Monoclinic YSc2InGa2N6 from first principles

This crystal was built from Sc3InAl2N6 (Cm; itself made from ScN by substitution) by replacing Al by Ga, then replacing 33.3% of the Sc by Y in an ordered pattern.

How was it computed?
The geometry is from r2SCAN (our DFT code, 500 eV cutoff) under symmetry constraints. Single-point runs followed with the hybrid HSE06 (our DFT code). Values from PBEsol (our DFT code) follow a separate relaxation.

Computing times, on virtual CPUs of a shared Intel Xeon (Granite Rapids) server
Method | k-points | One run
r2SCAN (our DFT code) | 8×5×8 | 2.7 min on 2 CPUs
r2SCAN (VASP) | 8×5×8 | not given
PBEsol (our DFT code) | 8×5×8 | 3.8 min on 1 CPU
r2SCAN+SOC (our DFT code) | 8×5×8 | 10 min on 2 CPUs
HSE06 (our DFT code) | 4×3×4 | 6.6 min on 1 CPU
One run is the wall time to compute the 12-atom cell from scratch, at fixed geometry with those k-points, plus any analysis of its bands, orbitals and charges, which differs between methods.

The HSE06 k-mesh misses a band edge, which was reached by a step of 0.08 eV along the r2SCAN bands.

Where are the atoms?
Monoclinic, Cm (No. 8), with a = 16.307 Å, b = 3.184 Å, c = 5.662 Å, β = 108.8°
N 2a (0.0880, 0, 0.425), 2a (0.5862, 0, 0.885), 2a (0.7543, 0, 0.736), 2a (0.9116, 0, 0.580), 2a (0.2427, 0, 0.272), 2a (0.4148, 0, 0.092)
Ga 2a (0.6713, 0, 0.362), 2a (0.3295, 0, 0.650)
Y 2a (0.0006, 0, 0.999)
Sc 2a (0.5002, 0, 0.501), 2a (0.1690, 0, 0.828)
In 2a (0.8318, 0, 0.169)

What does the calculation predict?
Band gap (eV): r2SCAN gives 1.78, HSE06 gives 2.48, PBEsol gives 1.33
Formation energy (eV/atom): r2SCAN gives −1.012, PBEsol gives −0.933
Volume per atom (Å³): r2SCAN gives 11.60, PBEsol gives 11.43
Harmonic-mean electron mass (m_e): r2SCAN gives 0.471, PBEsol gives 0.432

In r2SCAN the gap is nearly direct; the valence edge is mainly N p; the conduction edge is mainly Sc d and Y d.

What is known of its stability?
At 0 K, the machine-learned potential PET-OMat-S finds no imaginary vibration in a supercell of 24 atoms.